Relaxed structures: BaSi2

Biaxial strain was applied to BaSi2 in the (111) plane. Positive strain is tensile. The atoms and the rest of the lattice relaxed, so that the only stress is the imposed one.

BaSi2 (P4332), -2% biaxial strain in the (111) plane, relaxed in HSE06 (our DFT code):
{"group": "R32", "cell": {"a": 9.309, "c": 11.732}, "sites": [["Ba", "3a", 0, 0, 0], ["Ba", "9e", 0, 0.7506, 0.5], ["Si", "6c", 0, 0, 0.2924], ["Si", "18f", 0.0534, 0.4455, 0.4027]]}

BaSi2 (P4332), -2% biaxial strain in the (111) plane, relaxed in PBEsol (VASP):
{"group": "R32", "cell": {"a": 9.233, "c": 11.651}, "sites": [["Ba", "3a", 0, 0, 0], ["Ba", "9e", 0, 0.751, 0.5], ["Si", "6c", 0, 0, 0.2923], ["Si", "18f", 0.0528, 0.4457, 0.4027]]}

BaSi2 (P4332), -2% biaxial strain in the (111) plane, relaxed in r2SCAN (our DFT code):
{"group": "R32", "cell": {"a": 9.341, "c": 11.778}, "sites": [["Ba", "3a", 0, 0, 0], ["Ba", "9e", 0, 0.7507, 0.5], ["Si", "6c", 0, 0, 0.2916], ["Si", "18f", 0.0538, 0.4451, 0.4029]]}

BaSi2 (P4332), -2% biaxial strain in the (111) plane, relaxed in LDA (our DFT code):
{"group": "R32", "cell": {"a": 9.159, "c": 11.563}, "sites": [["Ba", "3a", 0, 0, 0], ["Ba", "9e", 0, 0.7511, 0.5], ["Si", "6c", 0, 0, 0.2924], ["Si", "18f", 0.0527, 0.4458, 0.4026]]}

BaSi2 (P4332), -2% biaxial strain in the (111) plane, relaxed in SG4 (VASP):
{"group": "R32", "cell": {"a": 9.202, "c": 11.612}, "sites": [["Ba", "3a", 0, 0, 0], ["Ba", "9e", 0, 0.751, 0.5], ["Si", "6c", 0, 0, 0.2921], ["Si", "18f", 0.0529, 0.4455, 0.4027]]}

BaSi2 (P4332), -2% biaxial strain in the (111) plane, relaxed in HISS (our DFT code):
{"group": "R32", "cell": {"a": 9.285, "c": 11.7}, "sites": [["Ba", "3a", 0, 0, 0], ["Ba", "9e", 0, 0.7506, 0.5], ["Si", "6c", 0, 0, 0.292], ["Si", "18f", 0.0537, 0.4453, 0.4028]]}

BaSi2 (P4332), -1% biaxial strain in the (111) plane, relaxed in HSE06 (our DFT code):
{"group": "R32", "cell": {"a": 9.404, "c": 11.681}, "sites": [["Ba", "3a", 0, 0, 0], ["Ba", "9e", 0, 0.7502, 0.5], ["Si", "6c", 0, 0, 0.2929], ["Si", "18f", 0.054, 0.4456, 0.4025]]}

BaSi2 (P4332), -1% biaxial strain in the (111) plane, relaxed in PBEsol (VASP):
{"group": "R32", "cell": {"a": 9.327, "c": 11.593}, "sites": [["Ba", "3a", 0, 0, 0], ["Ba", "9e", 0, 0.7504, 0.5], ["Si", "6c", 0, 0, 0.293], ["Si", "18f", 0.0535, 0.4457, 0.4024]]}

BaSi2 (P4332), -1% biaxial strain in the (111) plane, relaxed in r2SCAN (our DFT code):
{"group": "R32", "cell": {"a": 9.437, "c": 11.724}, "sites": [["Ba", "3a", 0, 0, 0], ["Ba", "9e", 0, 0.7503, 0.5], ["Si", "6c", 0, 0, 0.2922], ["Si", "18f", 0.0544, 0.4452, 0.4027]]}

BaSi2 (P4332), -1% biaxial strain in the (111) plane, relaxed in LDA (our DFT code):
{"group": "R32", "cell": {"a": 9.253, "c": 11.503}, "sites": [["Ba", "3a", 0, 0, 0], ["Ba", "9e", 0, 0.7505, 0.5], ["Si", "6c", 0, 0, 0.2931], ["Si", "18f", 0.0534, 0.4458, 0.4023]]}

BaSi2 (P4332), -1% biaxial strain in the (111) plane, relaxed in SG4 (VASP):
{"group": "R32", "cell": {"a": 9.296, "c": 11.555}, "sites": [["Ba", "3a", 0, 0, 0], ["Ba", "9e", 0, 0.7505, 0.5], ["Si", "6c", 0, 0, 0.2927], ["Si", "18f", 0.0537, 0.4456, 0.4024]]}

BaSi2 (P4332), -1% biaxial strain in the (111) plane, relaxed in HISS (our DFT code):
{"group": "R32", "cell": {"a": 9.38, "c": 11.651}, "sites": [["Ba", "3a", 0, 0, 0], ["Ba", "9e", 0, 0.7502, 0.5], ["Si", "6c", 0, 0, 0.2925], ["Si", "18f", 0.0543, 0.4453, 0.4026]]}

BaSi2 (P4332), +1% biaxial strain in the (111) plane, relaxed in HSE06 (our DFT code):
{"group": "R32", "cell": {"a": 9.594, "c": 11.588}, "sites": [["Ba", "3b", 0, 0, 0.5], ["Ba", "9d", 0, 0.7499, 0], ["Si", "6c", 0, 0, 0.2062], ["Si", "18f", 0.0549, 0.4455, 0.902]]}

BaSi2 (P4332), +1% biaxial strain in the (111) plane, relaxed in PBEsol (VASP):
{"group": "R32", "cell": {"a": 9.515, "c": 11.486}, "sites": [["Ba", "3b", 0, 0, 0.5], ["Ba", "9d", 0, 0.7497, 0], ["Si", "6c", 0, 0, 0.2057], ["Si", "18f", 0.0549, 0.4458, 0.9019]]}

BaSi2 (P4332), +1% biaxial strain in the (111) plane, relaxed in r2SCAN (our DFT code):
{"group": "R32", "cell": {"a": 9.627, "c": 11.626}, "sites": [["Ba", "3b", 0, 0, 0.5], ["Ba", "9d", 0, 0.7499, 0], ["Si", "6c", 0, 0, 0.2068], ["Si", "18f", 0.0552, 0.4451, 0.9022]]}

BaSi2 (P4332), +1% biaxial strain in the (111) plane, relaxed in LDA (our DFT code):
{"group": "R32", "cell": {"a": 9.44, "c": 11.393}, "sites": [["Ba", "3b", 0, 0, 0.5], ["Ba", "9d", 0, 0.7496, 0], ["Si", "6c", 0, 0, 0.2055], ["Si", "18f", 0.0548, 0.4459, 0.9018]]}

BaSi2 (P4332), +1% biaxial strain in the (111) plane, relaxed in SG4 (VASP):
{"group": "R32", "cell": {"a": 9.484, "c": 11.449}, "sites": [["Ba", "3b", 0, 0, 0.5], ["Ba", "9d", 0, 0.7497, 0], ["Si", "6c", 0, 0, 0.2059], ["Si", "18f", 0.0551, 0.4456, 0.902]]}

BaSi2 (P4332), +1% biaxial strain in the (111) plane, relaxed in HISS (our DFT code):
{"group": "R32", "cell": {"a": 9.57, "c": 11.56}, "sites": [["Ba", "3b", 0, 0, 0.5], ["Ba", "9d", 0, 0.7499, 0], ["Si", "6c", 0, 0, 0.2066], ["Si", "18f", 0.0551, 0.4453, 0.9021]]}

BaSi2 (P4332), +2% biaxial strain in the (111) plane, relaxed in HSE06 (our DFT code):
{"group": "R32", "cell": {"a": 9.689, "c": 11.545}, "sites": [["Ba", "3b", 0, 0, 0.5], ["Ba", "9d", 0, 0.7499, 0], ["Si", "6c", 0, 0, 0.2058], ["Si", "18f", 0.0552, 0.4454, 0.9018]]}

BaSi2 (P4332), +2% biaxial strain in the (111) plane, relaxed in PBEsol (VASP):
{"group": "R32", "cell": {"a": 9.61, "c": 11.437}, "sites": [["Ba", "3b", 0, 0, 0.5], ["Ba", "9d", 0, 0.7495, 0], ["Si", "6c", 0, 0, 0.205], ["Si", "18f", 0.0555, 0.4457, 0.9016]]}

BaSi2 (P4332), +2% biaxial strain in the (111) plane, relaxed in r2SCAN (our DFT code):
{"group": "R32", "cell": {"a": 9.723, "c": 11.58}, "sites": [["Ba", "3b", 0, 0, 0.5], ["Ba", "9d", 0, 0.7498, 0], ["Si", "6c", 0, 0, 0.2063], ["Si", "18f", 0.0556, 0.445, 0.902]]}

BaSi2 (P4332), +2% biaxial strain in the (111) plane, relaxed in LDA (our DFT code):
{"group": "R32", "cell": {"a": 9.533, "c": 11.342}, "sites": [["Ba", "3b", 0, 0, 0.5], ["Ba", "9d", 0, 0.7494, 0], ["Si", "6c", 0, 0, 0.2049], ["Si", "18f", 0.0554, 0.4458, 0.9016]]}

BaSi2 (P4332), +2% biaxial strain in the (111) plane, relaxed in SG4 (VASP):
{"group": "R32", "cell": {"a": 9.578, "c": 11.399}, "sites": [["Ba", "3b", 0, 0, 0.5], ["Ba", "9d", 0, 0.7495, 0], ["Si", "6c", 0, 0, 0.2053], ["Si", "18f", 0.0557, 0.4456, 0.9018]]}

BaSi2 (P4332), +2% biaxial strain in the (111) plane, relaxed in HISS (our DFT code):
{"group": "R32", "cell": {"a": 9.664, "c": 11.519}, "sites": [["Ba", "3b", 0, 0, 0.5], ["Ba", "9d", 0, 0.7499, 0], ["Si", "6c", 0, 0, 0.2062], ["Si", "18f", 0.0554, 0.4452, 0.9019]]}

BaSi2 (P4332), +2% biaxial strain in the (111) plane, other dimensions held, relaxed in HSE06 (our DFT code):
{"group": "R32", "cell": {"a": 9.689, "c": 11.633}, "sites": [["Ba", "3b", 0, 0, 0.5], ["Ba", "9d", 0, 0.75, 0], ["Si", "6c", 0, 0, 0.2061], ["Si", "18f", 0.055, 0.4454, 0.9019]]}

BaSi2 (P4332), +2% biaxial strain in the (111) plane, other dimensions held, relaxed in PBEsol (VASP):
{"group": "R32", "cell": {"a": 9.61, "c": 11.538}, "sites": [["Ba", "3b", 0, 0, 0.5], ["Ba", "9d", 0, 0.7497, 0], ["Si", "6c", 0, 0, 0.2056], ["Si", "18f", 0.0552, 0.4457, 0.9018]]}

BaSi2 (P4332), +2% biaxial strain in the (111) plane, other dimensions held, relaxed in r2SCAN (our DFT code):
{"group": "R32", "cell": {"a": 9.723, "c": 11.674}, "sites": [["Ba", "3b", 0, 0, 0.5], ["Ba", "9d", 0, 0.75, 0], ["Si", "6c", 0, 0, 0.2067], ["Si", "18f", 0.0554, 0.445, 0.9022]]}

BaSi2 (P4332), +2% biaxial strain in the (111) plane, other dimensions held, relaxed in LDA (our DFT code):
{"group": "R32", "cell": {"a": 9.533, "c": 11.447}, "sites": [["Ba", "3b", 0, 0, 0.5], ["Ba", "9d", 0, 0.7497, 0], ["Si", "6c", 0, 0, 0.2054], ["Si", "18f", 0.055, 0.4458, 0.9018]]}

BaSi2 (P4332), +2% biaxial strain in the (111) plane, other dimensions held, relaxed in SG4 (VASP):
{"group": "R32", "cell": {"a": 9.578, "c": 11.501}, "sites": [["Ba", "3b", 0, 0, 0.5], ["Ba", "9d", 0, 0.7497, 0], ["Si", "6c", 0, 0, 0.2059], ["Si", "18f", 0.0554, 0.4455, 0.902]]}

BaSi2 (P4332), +2% biaxial strain in the (111) plane, other dimensions held, relaxed in HISS (our DFT code):
{"group": "R32", "cell": {"a": 9.664, "c": 11.604}, "sites": [["Ba", "3b", 0, 0, 0.5], ["Ba", "9d", 0, 0.75, 0], ["Si", "6c", 0, 0, 0.2065], ["Si", "18f", 0.0552, 0.4452, 0.9021]]}
